Computed properties of CaAg2S2 (P-3m1)

The starting structure is a calculated one, made by putting other elements into a structure from the Materials Project or the Crystallography Open Database and relaxing it with the learned potential PET-OMat.

HSE06: hybrid DFT (VASP), gave the structure
G0W0@HSE06: many-body GW (VASP), at the HSE06 geometry
r2SCAN: meta-GGA DFT (VASP), relaxed for itself

Computing times, on virtual CPUs of a shared Intel Xeon server
Method | k-points | One run
HSE06 (VASP) | 4×4×3 | 5.3 min on 2 CPUs
r2SCAN (VASP) | 7×7×4 | 74 s on 1 CPU
r2SCAN+rVV10 (VASP) | 7×7×4 | 2.4 min on 1 CPU
TASK (VASP) | 7×7×4 | 2.3 min on 1 CPU
HSE03 (VASP) | 4×4×3 | 4 min on 2 CPUs
G0W0@HSE06 (VASP) | 4×4×2 | 19 min on 16 CPUs
evGW@r2SCAN (VASP) | 4×4×2 | 19 min on 16 CPUs
One run is the wall time to compute the 5-atom cell from scratch, at fixed geometry with those k-points, plus any analysis of its bands, orbitals and charges, which differs between methods. Semilocal runs correct the energies, forces and stresses of HSE06 (VASP) and HSE03 (VASP) for a coarse k-mesh, and a single run's time leaves them out.

The G0W0@HSE06 gap is rough, as its basis and k-mesh aren't fully converged. The formation energy's elemental references include the S8 molecule. Optical values are for the mean permittivity over polarisations, from direct transitions, broadened by 0.1 eV or more, and lack excitons, local fields and phonons. They have a k-mesh of their own (16×16×8), which can leave them a few per cent off. For G0W0@HSE06 they come from the transitions of r2SCAN, all moved by the difference between the direct gaps, which can jump by a few tenths of an eV where that gap changes its k-point or its bands. For HSE06 they come from its own bands, often on a coarser mesh. The onset of absorption is not the band gap. In tests on known crystals, it was typically 23% too low in PBEsol and 8% too low in r2SCAN, but 9% too high with the hybrid HSE06. The HSE06 k-mesh is coarse, which can put its gap about 0.05 eV off.

Band gap (eV): HSE06 gives 1.87, G0W0@HSE06 gives 2.11, r2SCAN gives 1.26
Formation energy (eV/atom): HSE06 gives −0.989, r2SCAN gives −1.039
Volume per atom (Å³): HSE06 gives 20.90, r2SCAN gives 20.74
Onset of strong absorption (10 per μm), in eV: HSE06 gives 3.69, G0W0@HSE06 gives 3.61, r2SCAN gives 3.25

In HSE06 the gap is direct; the valence edge is mainly S p and Ag d; the conduction edge is mainly Ag s and S s. evGW@r2SCAN tends to overestimate gaps. The self-consistent evGW@r2SCAN in the program VASP gives a band gap of 2.13 eV. All-electron LDA in the program Elk disagrees on the band gap, giving 0.61 eV. WC+SOC in the program GPAW disagrees on the band gap, giving 0.66 eV.

At 0 K, PBEsol in the program VASP finds no imaginary vibration at the zone centre.

The crystal is trigonal (P-3m1). Its primitive cell in POSCAR format:
CaAg2S2
1.0
4.1991 0 0
-2.0995 3.6365 0
0 0 6.842
S Ca Ag
2 1 2
Direct
0.3333 0.6667 0.7738
0.6667 0.3333 0.2262
0 0 0
0.3333 0.6667 0.3759
0.6667 0.3333 0.6241